Crystal record: ZrNi2Cu (I4/mmm)

This crystal was modelled from ZrPd2Cu (I4/mmm) by replacing Pd by Ni.

VASP relaxed the cell in r2SCAN, with PBE PAW potentials (Ni, Cu, Zr_sv), a 500 eV cutoff, Gaussian smearing of 0.1 eV. That geometry also served for RPA@r2SCAN (VASP). A copy was also relaxed with the machine-learned potential SevenNet-0.

Computing times, on virtual CPUs of a shared Intel Xeon server
Method | k-points | One run
r2SCAN (VASP) | 12×12×12 | not given
r2SCAN (GPAW) | 12×12×12 | 3.1 min on 8 CPUs
MS2 (VASP) | 12×12×12 | not given
MS0 (VASP) | 12×12×12 | not given
RPA@r2SCAN (VASP) | n/a | not given
SevenNet-0 | n/a | under 1 s on 1 CPU
One run is the wall time to compute the 4-atom cell from scratch, at fixed geometry with those k-points, plus any analysis of its bands, orbitals and charges, which differs between methods. The RPA's time for a cell covers about twenty starts of its program, on the primitive cell and several k-meshes, which count as one run.

The properties listed below are for a state with no moment on Ni. The RPA's numerical error is about 5 meV per atom in a crystal with a clear gap and 15 in one without, or at times three times that, so it doesn't resolve smaller differences. Its formation energies count from magnetic elements whose own energies can be 0.1 to 0.2 eV per atom off. The Fermi velocity is from interpolated bands, which at times puts it 10 to 20% too low. The density of states is a broadened average over interpolated bands, and can be 20% or more from the value at the Fermi level itself.

Property | Method and value
Formation energy (eV/atom) | r2SCAN gives −0.308, RPA@r2SCAN gives −0.312, SevenNet-0 gives −0.320
Volume per atom (Å³) | r2SCAN gives 13.29, SevenNet-0 gives 13.57
Bulk modulus (GPa) | SevenNet-0 gives 156
Density of states at E_F (states/eV per atom) | r2SCAN gives 0.40
Mean Fermi velocity (10⁵ m/s) | r2SCAN gives 4.6

It has no band gap in r2SCAN, and the states at the Fermi level are mainly Ni d and Zr d.

At 0 K, SevenNet-0 finds it unstable, with imaginary vibration in a supercell of 32 atoms (down to 35i cm⁻¹).

The crystal is tetragonal (I4/mmm). Its primitive cell in fractional coordinates:
a, b, c = 4.539, 4.539, 4.539 Å; α, β, γ = 130.27°, 130.27°, 72.98°
Cu 0.5 0.5 0
Zr 0 0 0
Ni 0.75 0.25 0.5
Ni 0.25 0.75 0.5